EuCuCoP2 (I-4m2)

EuCuCoP2 was derived from BaFeCoP2 (I-4m2) by replacing Ba by Eu, then replacing Fe by Cu.

How was it computed?
PBEsol: plane-wave DFT (our DFT code), gave the structure
LDA+U: plane-wave DFT (VASP; U = 6 eV on Eu f), at the PBEsol geometry

Computing times, on virtual CPUs of a shared AMD EPYC server
Method | k-points | One run
PBEsol (our DFT code) | 11×11×11 | 2.1 min on 1 CPU
LDA+U (VASP) | 11×11×11 | not given
r2SCAN (our DFT code) | 11×11×11 | 2.1 min on 1 CPU
One run is the wall time to compute the 5-atom cell from scratch, at fixed geometry with those k-points, plus any analysis of its bands, orbitals and charges, which differs between methods.

The formation energy's elemental references include orthorhombic P. PBEsol: Without U the 4f levels lie too near the Fermi level. LDA+U: An open 4f shell can settle in one of several states. Bulk EuCuCoP2 was computed with parallel spins. At its relaxed geometry under PBEsol, the lower of two antiparallel starts ends within 15 meV per magnetic atom, so the true order is left open.

What does the calculation predict?
Property | Method and value
Formation energy (eV/atom) | PBEsol gives −0.837
Spin moment per atom (μB) | PBEsol gives 1.29, LDA+U gives 1.38
Volume per atom (Å³) | PBEsol gives 14.40
Bulk modulus (GPa) | PBEsol gives 124

It has no band gap in PBEsol, and the states at the Fermi level are mainly Eu f and Co d. r2SCAN in our DFT code disagrees on the bulk modulus, giving 76 GPa. The machine-learned potential MACE-MPA-0 disagrees on the bulk modulus, giving 87 GPa. The hybrid HSE06 in our DFT code has no result, as its electronic state failed the program's own checks. The hybrid HSE03 in our DFT code has no result, as its electronic state failed the program's own checks.

What is known of its stability?
At 0 K, PBEsol finds no imaginary vibration at the zone centre.

Where are the atoms?
data_EuCuCoP2
_symmetry_space_group_name_H-M 'I-4m2'
_symmetry_Int_Tables_number 119
_cell_length_a 3.867
_cell_length_b 3.867
_cell_length_c 9.633
_cell_angle_alpha 90
_cell_angle_beta 90
_cell_angle_gamma 90
loop_
_atom_site_label
_atom_site_fract_x
_atom_site_fract_y
_atom_site_fract_z
P1 0 0 0.3758
Cu1 0 0.5 0.25
Co1 0.5 0 0.25
Eu1 0 0 0